Relaxed structures: Ga5N2As3

In Ga5N2As3, every Ga atom was replaced by Al or In. Each began in the structure of Ga5N2As3, and the atoms and the lattice relaxed within its symmetry.

Al5N2As3 (R3m), relaxed in r2SCAN (VASP):
{"group": "R3m", "cell": {"a": 3.648, "c": 45.323}, "sites": [["Al", "3a", 0, 0, 0.0051], ["Al", "3a", 0, 0, 0.1868], ["Al", "3a", 0, 0, 0.4148], ["Al", "3a", 0, 0, 0.5958], ["Al", "3a", 0, 0, 0.801], ["As", "3a", 0, 0, 0.0585], ["As", "3a", 0, 0, 0.2401], ["As", "3a", 0, 0, 0.6493], ["N", "3a", 0, 0, 0.4564], ["N", "3a", 0, 0, 0.8422]]}

Al5N2As3 (R3m), relaxed in PBEsol (VASP):
{"group": "R3m", "cell": {"a": 3.635, "c": 45.637}, "sites": [["Al", "3a", 0, 0, 0.199], ["Al", "3a", 0, 0, 0.4042], ["Al", "3a", 0, 0, 0.5845], ["Al", "3a", 0, 0, 0.8139], ["Al", "3a", 0, 0, 0.9945], ["As", "3a", 0, 0, 0.351], ["As", "3a", 0, 0, 0.7605], ["As", "3a", 0, 0, 0.9415], ["N", "3a", 0, 0, 0.1578], ["N", "3a", 0, 0, 0.5432]]}

In5N2As3 (R3m), relaxed in r2SCAN (VASP):
{"group": "R3m", "cell": {"a": 3.992, "c": 49.751}, "sites": [["As", "3a", 0, 0, 0.3509], ["As", "3a", 0, 0, 0.7588], ["As", "3a", 0, 0, 0.9431], ["In", "3a", 0, 0, 0.1995], ["In", "3a", 0, 0, 0.4035], ["In", "3a", 0, 0, 0.5871], ["In", "3a", 0, 0, 0.8121], ["In", "3a", 0, 0, 0.9953], ["N", "3a", 0, 0, 0.1561], ["N", "3a", 0, 0, 0.5437]]}

In5N2As3 (R3m), relaxed in PBEsol (VASP):
{"group": "R3m", "cell": {"a": 3.969, "c": 49.773}, "sites": [["As", "3a", 0, 0, 0.3511], ["As", "3a", 0, 0, 0.7591], ["As", "3a", 0, 0, 0.9431], ["In", "3a", 0, 0, 0.1995], ["In", "3a", 0, 0, 0.4034], ["In", "3a", 0, 0, 0.5867], ["In", "3a", 0, 0, 0.8124], ["In", "3a", 0, 0, 0.9951], ["N", "3a", 0, 0, 0.1561], ["N", "3a", 0, 0, 0.5435]]}

Al5N2As3 (R3m), held on the lattice of Ga5N2As3, relaxed in r2SCAN (VASP):
{"group": "R3m", "cell": {"a": 3.699, "c": 45.516}, "sites": [["Al", "3a", 0, 0, 0.199], ["Al", "3a", 0, 0, 0.4043], ["Al", "3a", 0, 0, 0.5854], ["Al", "3a", 0, 0, 0.8131], ["Al", "3a", 0, 0, 0.995], ["As", "3a", 0, 0, 0.3505], ["As", "3a", 0, 0, 0.7596], ["As", "3a", 0, 0, 0.9414], ["N", "3a", 0, 0, 0.1578], ["N", "3a", 0, 0, 0.5438]]}

Al5N2As3 (R3m), held on the lattice of Ga5N2As3, relaxed in PBEsol (VASP):
{"group": "R3m", "cell": {"a": 3.684, "c": 45.664}, "sites": [["Al", "3a", 0, 0, 0.199], ["Al", "3a", 0, 0, 0.4044], ["Al", "3a", 0, 0, 0.5847], ["Al", "3a", 0, 0, 0.8138], ["Al", "3a", 0, 0, 0.9947], ["As", "3a", 0, 0, 0.3508], ["As", "3a", 0, 0, 0.7601], ["As", "3a", 0, 0, 0.9414], ["N", "3a", 0, 0, 0.1578], ["N", "3a", 0, 0, 0.5433]]}
